Relaxed structures: Pd4Ag5

In Pd4Ag5, every Ag atom was replaced by Cu, Cd or Au. Each began in the structure of Pd4Ag5, and the atoms and the lattice relaxed within its symmetry.

Pd4Ag5 (C2/m), relaxed in LDA (VASP):
{"group": "C2/m", "cell": {"a": 8.742, "b": 3.95, "c": 8.299, "beta": 107.93}, "sites": [["Ag", "2a", 0, 0, 0], ["Ag", "4i", 0.0011, 0, 0.3351], ["Ag", "4i", 0.1684, 0.5, 0.2226], ["Pd", "4i", 0.1671, 0.5, 0.5562], ["Pd", "4i", 0.1673, 0.5, 0.8885]]}

Pd4Ag5 (C2/m), relaxed in MS-PBEl (VASP):
{"group": "C2/m", "cell": {"a": 8.891, "b": 4.024, "c": 8.45, "beta": 107.77}, "sites": [["Ag", "2a", 0, 0, 0], ["Ag", "4i", 0.001, 0, 0.3353], ["Ag", "4i", 0.1686, 0.5, 0.2227], ["Pd", "4i", 0.1673, 0.5, 0.5562], ["Pd", "4i", 0.1678, 0.5, 0.8886]]}

Pd4Ag5 (C2/m), relaxed in SCAN (VASP):
{"group": "C2/m", "cell": {"a": 8.883, "b": 4.017, "c": 8.447, "beta": 107.7}, "sites": [["Ag", "2a", 0, 0, 0], ["Ag", "4i", 0.001, 0, 0.3349], ["Ag", "4i", 0.1689, 0.5, 0.2222], ["Pd", "4i", 0.1674, 0.5, 0.5562], ["Pd", "4i", 0.1674, 0.5, 0.8887]]}

Pd4Ag5 (C2/m), relaxed in vdW-DF (SIESTA):
{"group": "C2/m", "cell": {"a": 9.198, "b": 4.176, "c": 8.766, "beta": 107.51}, "sites": [["Ag", "2a", 0, 0, 0], ["Ag", "4i", 0.0017, 0, 0.3359], ["Ag", "4i", 0.1698, 0.5, 0.2229], ["Pd", "4i", 0.1673, 0.5, 0.556], ["Pd", "4i", 0.1676, 0.5, 0.8888]]}

Pd4Cu5 (C2/m), relaxed in PBEsol (GPAW):
{"group": "C2/m", "cell": {"a": 8.337, "b": 3.714, "c": 7.943, "beta": 108.2}, "sites": [["Cu", "2a", 0, 0, 0], ["Cu", "4i", 0.0029, 0, 0.3319], ["Cu", "4i", 0.1687, 0.5, 0.2216], ["Pd", "4i", 0.1582, 0.5, 0.8882], ["Pd", "4i", 0.1666, 0.5, 0.5572]]}

Pd4Cd5 (C2/m), relaxed in PBEsol (GPAW):
{"group": "C2/m", "cell": {"a": 9.053, "b": 4.05, "c": 8.67, "beta": 107.7}, "sites": [["Cd", "2a", 0, 0, 0], ["Cd", "4i", 0.0074, 0, 0.3395], ["Cd", "4i", 0.1815, 0.5, 0.2259], ["Pd", "4i", 0.1562, 0.5, 0.8889], ["Pd", "4i", 0.1642, 0.5, 0.5547]]}

Pd4Au5 (C2/m), relaxed in PBEsol (GPAW) (doubtful: two programs disagree under PBEsol):
{"group": "C2/m", "cell": {"a": 8.947, "b": 4.001, "c": 8.498, "beta": 108.22}, "sites": [["Au", "2a", 0, 0, 0], ["Au", "4i", 0.0018, 0, 0.336], ["Au", "4i", 0.17, 0.5, 0.2229], ["Pd", "4i", 0.1663, 0.5, 0.8884], ["Pd", "4i", 0.167, 0.5, 0.5563]]}

Pd4Au5 (C2/m), relaxed in LDA (VASP):
{"group": "C2/m", "cell": {"a": 8.849, "b": 3.956, "c": 8.396, "beta": 108.27}, "sites": [["Au", "2a", 0, 0, 0], ["Au", "4i", 0.0017, 0, 0.3358], ["Au", "4i", 0.1699, 0.5, 0.2229], ["Pd", "4i", 0.1662, 0.5, 0.8884], ["Pd", "4i", 0.1671, 0.5, 0.5564]]}

Pd4Au5 (C2/m), relaxed in MS-PBEl (VASP):
{"group": "C2/m", "cell": {"a": 8.927, "b": 3.997, "c": 8.476, "beta": 108.2}, "sites": [["Au", "2a", 0, 0, 0], ["Au", "4i", 0.0014, 0, 0.3356], ["Au", "4i", 0.1694, 0.5, 0.2228], ["Pd", "4i", 0.1661, 0.5, 0.8884], ["Pd", "4i", 0.1672, 0.5, 0.5564]]}

Pd4Au5 (C2/m), relaxed in SCAN (VASP):
{"group": "C2/m", "cell": {"a": 8.926, "b": 3.998, "c": 8.492, "beta": 108.19}, "sites": [["Au", "2a", 0, 0, 0], ["Au", "4i", 0.0014, 0, 0.3359], ["Au", "4i", 0.1696, 0.5, 0.2228], ["Pd", "4i", 0.1659, 0.5, 0.8885], ["Pd", "4i", 0.1674, 0.5, 0.5565]]}

Pd4Au5 (C2/m), relaxed in vdW-DF (SIESTA):
{"group": "C2/m", "cell": {"a": 9.264, "b": 4.153, "c": 8.835, "beta": 107.83}, "sites": [["Au", "2a", 0, 0, 0], ["Au", "4i", 0.0028, 0, 0.3367], ["Au", "4i", 0.1717, 0.5, 0.223], ["Pd", "4i", 0.1657, 0.5, 0.8884], ["Pd", "4i", 0.1672, 0.5, 0.5563]]}

Pd4Cu5 (C2/m), held on the lattice of Pd4Ag5, relaxed in r2SCAN (VASP):
{"group": "C2/m", "cell": {"a": 8.919, "b": 4.038, "c": 8.488, "beta": 107.67}, "sites": [["Cu", "2a", 0, 0, 0], ["Cu", "4i", 0.0032, 0, 0.3354], ["Cu", "4i", 0.1733, 0.5, 0.223], ["Pd", "4i", 0.1523, 0.5, 0.8889], ["Pd", "4i", 0.1674, 0.5, 0.5572]]}

Pd4Cu5 (C2/m), held on the lattice of Pd4Ag5, relaxed in PBEsol (GPAW):
{"group": "C2/m", "cell": {"a": 8.837, "b": 3.99, "c": 8.395, "beta": 107.91}, "sites": [["Cu", "2a", 0, 0, 0], ["Cu", "4i", 0.0029, 0, 0.335], ["Cu", "4i", 0.1722, 0.5, 0.2228], ["Pd", "4i", 0.156, 0.5, 0.8885], ["Pd", "4i", 0.1671, 0.5, 0.5566]]}
